Crystal record: CuB2SiO6 (R-3)

This crystal was modelled from NiB2SiO6 (R-3) by replacing Ni by Cu.

We optimised the atoms and lattice with plane-wave r2SCAN in VASP, keeping the symmetry. For comparison we relaxed it with the machine-learned potential CHGNet 0.3.0 and GAM (VASP).

Computing times, on virtual CPUs of a shared Intel Xeon server
Method | k-points | One run
r2SCAN (VASP) | 9×9×9 | not given
GAM (VASP) | 9×9×9 | not given
CHGNet 0.3.0 | n/a | under 1 s on 1 CPU
PBEsol+DMFT (w2dynamics) | 10×10×10 | 7.8 min on 8 CPUs
One run is the wall time to compute the 10-atom cell from scratch, at fixed geometry with those k-points, plus any analysis of its bands, orbitals and charges, which differs between methods. DMFT's k-points and times are for primitive cells, which can have fewer atoms, and one run covers its bands and all the iterations of its loop.

A machine-learned potential finds that this structure, once disturbed, distorts and gains at least 20 meV per atom. r2SCAN often misses the gap of magnetic compounds like this one. GAM is a nonseparable gradient functional of the Minnesota family, made for molecules, including those with transition metals. The density of states is a broadened average over interpolated bands, and can be 20% or more from the value at the Fermi level itself. Bulk CuB2SiO6 was computed with parallel spins. At its relaxed geometry under PBEsol, the lower of two antiparallel starts ends within 15 meV per magnetic atom, so the true order is left open.

data_CuB2SiO6
_symmetry_space_group_name_H-M 'R-3'
_symmetry_Int_Tables_number 148
_cell_length_a 4.496
_cell_length_b 4.496
_cell_length_c 13.998
_cell_angle_alpha 90
_cell_angle_beta 90
_cell_angle_gamma 120
loop_
_atom_site_label
_atom_site_fract_x
_atom_site_fract_y
_atom_site_fract_z
B1 0 0 0.2401
O1 0.0371 0.3229 0.2414
Si1 0 0 0.5
Cu1 0 0 0

Property | Method and value
Formation energy (eV/atom) | r2SCAN gives −2.245, GAM gives −1.694
Spin moment per atom (μB) | r2SCAN gives 0.10, GAM gives 0.10
Volume per atom (Å³) | r2SCAN gives 8.17, CHGNet 0.3.0 gives 8.46, GAM gives 8.67
Density of states at E_F (states/eV per atom) | r2SCAN gives 0.51, GAM gives 0.48

It has no band gap in r2SCAN, and the states at the Fermi level are mainly Cu d and O p. The hybrid HSE06 in the program VASP has no result, as it failed a test of convergence. Dynamical mean-field theory (PBEsol+DMFT in w2dynamics; U = 9.4 eV and J = 0.98 eV on Cu d; a static U of 8 eV on O p) describes the paramagnet at 600 K. Such results depend on U and J, and a gap is typically 0.6 eV off. The paramagnet is an insulator, whose states are 43% Cu d just below the gap and 93% just above. It has a gap of about 5.0 eV and unscreened d moments of up to 0.9 μB.

At 0 K, CHGNet 0.3.0 finds almost no stiffness against one strain.